Relaxed structures: HfZrO4

Films of HfZrO4 were cut with (010) or (100) faces. Each has the bulk's composition, and bare surfaces. Indices refer to the conventional cell of the ordered crystal (Cmmm). On the tetragonal axes of the simpler crystal in which Zr and Hf aren't told apart, (010) is of the type {110} and (100) is of the type {110}. The in-plane lattice was held at the bulk's, and all atoms relaxed.

The (100) surface of HfZrO4 (Cmmm), 10.3 Å film, relaxed in PBE (GPAW):
18
Lattice="3.248 0 0 0 6.9196 0 0 0 22.5992" pbc="T T F"
O 0 3.46 6.551
O 1.624 1.274 7.682
Zr 1.624 3.46 7.683
O 1.624 5.645 7.682
Hf 0 0 7.959
O 0 3.46 9.222
O 0 0 9.946
Zr 1.624 0 11.3
O 1.624 2.065 11.3
Hf 0 3.46 11.3
O 1.624 4.854 11.3
O 0 0 12.653
O 0 3.46 13.377
Hf 0 0 14.64
O 1.624 1.274 14.918
Zr 1.624 3.46 14.916
O 1.624 5.645 14.918
O 0 3.46 16.048
